Relaxed structures: Ge2Bi2Se5

The amount of Br in a sheet of Ge2Bi2Se5 was varied, by putting it in place of one Se atom (next to 3 Bi) in cells of 36 and 9 atoms. In each cell the atoms and the in-plane lattice relaxed.

A sheet of Ge2Bi2Se5, relaxed in r2SCAN (VASP):
9
Lattice="4.0756 0 0 -2.0378 3.5296 0 0 0 26.5731" pbc="T T F"
Se 0 2.353 6.526
Bi 0 0 8.112
Se 2.038 1.177 10.119
Ge 0 2.353 11.688
Se 0 0 13.287
Ge 2.038 1.177 14.885
Se 0 2.353 16.454
Bi 0 0 18.461
Se 2.038 1.177 20.047

Br substituting for Se (next to 3 Bi) in a sheet of Ge2Bi2Se5, 5% Br, relaxed in r2SCAN (VASP):
36
Lattice="8.2371 0 0 -4.1186 7.1335 0 0 0 26.5731" pbc="T T F"
Br 0 2.378 6.327
Se 4.119 2.38 6.527
Se -2.062 5.943 6.527
Se 2.062 5.943 6.527
Bi 4.119 0 8.001
Bi 2.117 3.6 8.16
Bi 6.12 3.6 8.16
Bi 4.119 7.067 8.16
Se 4.119 4.756 9.89
Se 1.996 1.225 10.051
Se 6.241 1.225 10.051
Se 0 4.683 10.051
Ge 0 2.378 11.33
Ge 4.119 2.362 11.862
Ge -2.046 5.952 11.862
Ge 2.046 5.952 11.862
Se 2.171 3.631 13.249
Se 6.066 3.631 13.249
Se 4.119 7.004 13.249
Se 4.119 0 13.264
Ge 4.119 4.756 14.625
Ge 2.098 1.167 15.073
Ge 6.139 1.167 15.073
Ge 0 4.8 15.073
Se 4.119 2.286 16.468
Se 0 2.378 16.476
Se -1.98 5.99 16.468
Se 1.98 5.99 16.468
Bi 4.119 0 18.427
Bi 0 0.002 18.535
Bi -2.057 3.566 18.535
Bi 2.058 3.566 18.535
Se 2.041 1.199 20.043
Se 6.196 1.199 20.043
Se 0 4.735 20.043
Se 4.119 4.756 20.072

Br substituting for Se (next to 3 Bi) in a sheet of Ge2Bi2Se5, 5% Br, relaxed in PBEsol (GPAW):
36
Lattice="8.0845 0 0 -4.0422 7.0014 0 0 0 26.5731" pbc="T T F"
Br 0 2.334 6.364
Se 4.042 2.356 6.618
Se -2.04 5.823 6.618
Se 2.04 5.823 6.618
Bi 4.042 0 8.179
Bi 2.066 3.526 8.245
Bi 6.019 3.526 8.245
Bi 4.042 6.95 8.245
Se 4.042 4.668 10.039
Se 2.028 1.163 10.174
Se 6.056 1.163 10.174
Se 0 4.676 10.174
Ge 0 2.334 11.692
Ge 4.042 2.271 11.775
Ge -1.966 5.866 11.775
Ge 1.966 5.866 11.775
Se 4.042 0 13.274
Se 2.024 3.502 13.263
Se 6.06 3.502 13.263
Se 4.042 6.998 13.263
Ge 4.042 4.668 14.833
Ge 1.991 1.185 14.903
Ge 6.094 1.185 14.903
Ge 0 4.632 14.903
Se 0 2.334 16.397
Se 4.042 2.336 16.374
Se -2.023 5.833 16.374
Se 2.023 5.833 16.374
Bi 4.042 0 18.369
Bi 2.031 3.506 18.402
Bi 6.053 3.506 18.402
Bi 4.042 6.99 18.402
Se 2.027 1.163 19.968
Se 6.057 1.163 19.968
Se 0 4.674 19.968
Se 4.042 4.668 20

Br substituting for Se (next to 3 Bi) in a sheet of Ge2Bi2Se5, 20% Br, relaxed in r2SCAN (VASP):
9
Lattice="4.2033 0 0 -2.1016 3.6401 0 0 0 26.5731" pbc="T T F"
Br 0 2.427 6.547
Bi 0 0 8.395
Se 2.102 1.213 9.94
Ge 0 2.427 11.981
Se 0 0 13.191
Ge 2.102 1.213 15.019
Se 0 2.427 16.312
Bi 0 0 18.372
Se 2.102 1.213 19.822

Br substituting for Se (next to 3 Bi) in a sheet of Ge2Bi2Se5, 20% Br, relaxed in PBEsol (GPAW):
9
Lattice="4.1542 0 0 -2.0771 3.5976 0 0 0 26.5731" pbc="T T F"
Br 0 2.398 6.739
Bi 0 0 8.575
Se 2.077 1.199 10.15
Ge 0 2.398 11.946
Se 0 0 13.203
Ge 2.077 1.199 14.86
Se 0 2.398 16.216
Bi 0 0 18.197
Se 2.077 1.199 19.694
